Crystal record: GdZr2Pd2 (I4/mmm)

GdZr2Pd2 was modelled from LaZr2Ir2 (I4/mmm) by replacing Ir by Pd, then replacing La by Gd.

How was it computed?
The geometry is from PBEsol (VASP, 500 eV cutoff) under symmetry constraints. Single-point runs followed with MVS (VASP). Values from the machine-learned potential PET-OMat-S and r2SCAN (VASP) follow a separate relaxation.

Computing times, on virtual CPUs of a shared Intel Xeon server
Method | k-points | One run
PBEsol (VASP) | 8×8×8 | 2.9 min on 16 CPUs
r2SCAN (VASP) | 8×8×8 | 4.9 min on 16 CPUs
MVS (VASP) | 8×8×8 | 50 min on 2 CPUs
PET-OMat-S | n/a | under 1 s on 1 CPU
One run is the wall time to compute the 5-atom cell from scratch, at fixed geometry with those k-points, plus any analysis of its bands, orbitals and charges, which differs between methods.

PBEsol: Without U the 4f levels lie too near the Fermi level. r2SCAN: Without U the 4f levels lie too near the Fermi level. MVS: Without U the 4f levels lie too near the Fermi level. MVS is the meta-GGA “made very simple”, a forerunner of SCAN. The density of states is a broadened average over interpolated bands, and can be 20% or more from the value at the Fermi level itself. The spins were started parallel, and another order may lie lower.

Where are the atoms?
data_GdZr2Pd2
_symmetry_space_group_name_H-M 'I4/mmm'
_symmetry_Int_Tables_number 139
_cell_length_a 4.596
_cell_length_b 4.596
_cell_length_c 10.52
_cell_angle_alpha 90
_cell_angle_beta 90
_cell_angle_gamma 90
loop_
_atom_site_label
_atom_site_fract_x
_atom_site_fract_y
_atom_site_fract_z
Zr1 0 0.5 0.25
Gd1 0 0 0
Pd1 0 0 0.3783

What is known of its stability?
At 0 K, PET-OMat-S finds no imaginary vibration in a supercell of 40 atoms.

What does the calculation predict?
Property | Method and value
Formation energy (eV/atom) | PBEsol gives −0.437, PET-OMat-S gives −0.456, r2SCAN gives −0.460
Spin moment per atom (μB) | PBEsol gives 1.47, r2SCAN gives 1.55, MVS gives 1.54
Volume per atom (Å³) | PBEsol gives 22.22, PET-OMat-S gives 23.07, r2SCAN gives 22.89
Bulk modulus (GPa) | PET-OMat-S gives 98
Density of states within 0.4 eV of E_F (states/eV per atom) | PBEsol gives 1.53, r2SCAN gives 0.78, MVS gives 0.77

It has no band gap in PBEsol, and the states at the Fermi level are mainly Gd f and Zr d.